Relaxed structures: W3MoO12

In W3MoO12, a fraction x of the W atoms was replaced by Te. Every composition used one cell of 16 atoms with 3 of these sites, and the atoms and the lattice relaxed.

Te3MoO12 (P4/mmm), unstable to distortion according to a learned potential, relaxed in PBEsol (VASP):
{"group": "P4/mmm", "cell": {"a": 7.575, "c": 3.789}, "sites": [["Mo", "1a", 0, 0, 0], ["O", "1b", 0, 0, 0.5], ["O", "1d", 0.5, 0.5, 0.5], ["O", "2e", 0, 0.5, 0.5], ["O", "4l", 0, 0.2487, 0], ["O", "4n", 0.2499, 0.5, 0], ["Te", "1c", 0.5, 0.5, 0], ["Te", "2f", 0, 0.5, 0]]}
